Crystal record: Mg2CdHgZnSe5 (Cm)

This crystal was modelled from Mg2Hg2ZnS5 (Cm; itself made from HgS by substitution) by replacing 50% of the Hg by Cd in an ordered pattern, then replacing S by Se.

Structure relaxed by PBEsol in our DFT code. Also run on that structure: the hybrid HSE06 (our DFT code) and the hybrid HISS+SOC (our DFT code). Relaxed separately: the machine-learned potential SevenNet-l3i5.

Computing times, on virtual CPUs of a shared AMD EPYC server
Method | k-points | One run
PBEsol (our DFT code) | 6×6×6 | 2.8 min on 1 CPU
rMS-RPBEl (VASP) | 6×6×6 | not given
r2SCAN (our DFT code) | 6×6×6 | 2.3 min on 1 CPU
HISS+SOC (our DFT code) | 3×3×3 | 5.8 min on 6 CPUs
HSE06 (our DFT code) | 3×3×3 | 56 s on 2 CPUs
SevenNet-l3i5 | n/a | under 1 s on 1 CPU
One run is the wall time to compute the 10-atom cell from scratch, at fixed geometry with those k-points, plus any analysis of its bands, orbitals and charges, which differs between methods.

HISS is a doubly range-separated hybrid on PBE, with exact exchange only at middle range.

The crystal is monoclinic, Cm (No. 8), with a = 13.887 Å, b = 4.202 Å, c = 10.302 Å, β = 119.3°. Its sites are Mg 2a (0.5942, 0, 0.3987), 2a (0.2018, 0, 0.8066); Se 2a (0.7897, 0, 0.4276), 2a (0.3999, 0, 0.8492), 2a (0.9925, 0, 0.2540), 2a (0.6073, 0, 0.6555), 2a (0.2119, 0, 0.0633); Zn 2a (0.7999, 0, 0.1976); Cd 2a (0.0056, 0, 0.0071); Hg 2a (0.3973, 0, 0.5904). Mg has 4 Se at 2.56 to 2.58 Å; Zn has 4 Se at 2.44 to 2.48 Å; Cd has 4 Se at 2.62 to 2.64 Å.

At 0 K, PBEsol finds no imaginary vibration at the zone centre.

Property | Method and value
Band gap (eV) | PBEsol gives 0.90, HSE06 gives 1.95, HISS+SOC gives 2.23
Formation energy (eV/atom) | PBEsol gives −0.763, SevenNet-l3i5 gives −0.792
Volume per atom (Å³) | PBEsol gives 26.20, SevenNet-l3i5 gives 27.63
Bulk modulus (GPa) | PBEsol gives 52, SevenNet-l3i5 gives 46
Harmonic-mean electron mass (m_e) | PBEsol gives 0.102
Harmonic-mean hole mass (m_e) | PBEsol gives 0.26
Shear modulus (GPa) | PBEsol gives 17, SevenNet-l3i5 gives 16

In PBEsol the gap is direct; the valence edge is mainly Se p.